NiPd7B4 (Cm)

This crystal was built from Pd2B (Pnnm) by replacing 12.5% of the Pd by Ni in an ordered pattern.

The geometry is from r2SCAN (VASP, 520 eV cutoff) under symmetry constraints. Single-point runs followed with the hybrid HSE06 (VASP). Values from PBEsol (VASP) and the machine-learned potential MACE-MPA-0 follow a separate relaxation.

Computing times, on virtual CPUs of a shared Intel Xeon server
Method | k-points | One run
r2SCAN (VASP) | 7×7×7 | not given
r2SCAN (GPAW) | 7×7×7 | 19 min on 8 CPUs
PBEsol (VASP) | 7×7×7 | not given
HSE06 (VASP) | 6×6×6 | not given
MACE-MPA-0 | n/a | under 1 s on 1 CPU
One run is the wall time to compute the 12-atom cell from scratch, at fixed geometry with those k-points, plus any analysis of its bands, orbitals and charges, which differs between methods. HSE06 (VASP) takes its exact exchange from every second k-point along each axis.

The properties listed below are for a state with no moment on Ni. HSE06 tends to make a metal's bands too wide and its moments too large, so a GGA is often nearer to measurement. The density of states is a broadened average over interpolated bands, and can be 20% or more from the value at the Fermi level itself.

The crystal is monoclinic (Cm). Its primitive cell in extended XYZ format, in Å:
12
Lattice="-4.6793 0.0505 -3.1258 4.6793 -0.0505 -3.1258 0.0539 -5.0754 -3.1258" pbc="T T T"
B 0.114 -4.976 -3.126
B -0.015 -0.05 -3.126
B -2.362 -2.548 -4.733
B 2.317 -2.598 -4.644
Ni 1.26 -3.316 -3.126
Pd 1.193 -3.347 -6.252
Pd -1.198 -1.691 -6.252
Pd -1.141 -1.818 -3.126
Pd -1.086 -4.255 -4.698
Pd -1.086 -4.255 -7.805
Pd 1.165 -0.799 -1.554
Pd 1.165 -0.799 -4.697

Formation energy (eV/atom): r2SCAN gives −0.239, PBEsol gives −0.251, MACE-MPA-0 gives −0.230
Volume per atom (Å³): r2SCAN gives 12.37, PBEsol gives 12.08, MACE-MPA-0 gives 12.73
Bulk modulus (GPa): MACE-MPA-0 gives 175
Density of states within 0.4 eV of E_F (states/eV per atom): r2SCAN gives 0.27, HSE06 gives 0.21, PBEsol gives 0.28

It has no band gap in r2SCAN. It has none in HSE06 either.

At 0 K, MACE-MPA-0 finds no imaginary vibration at the zone centre.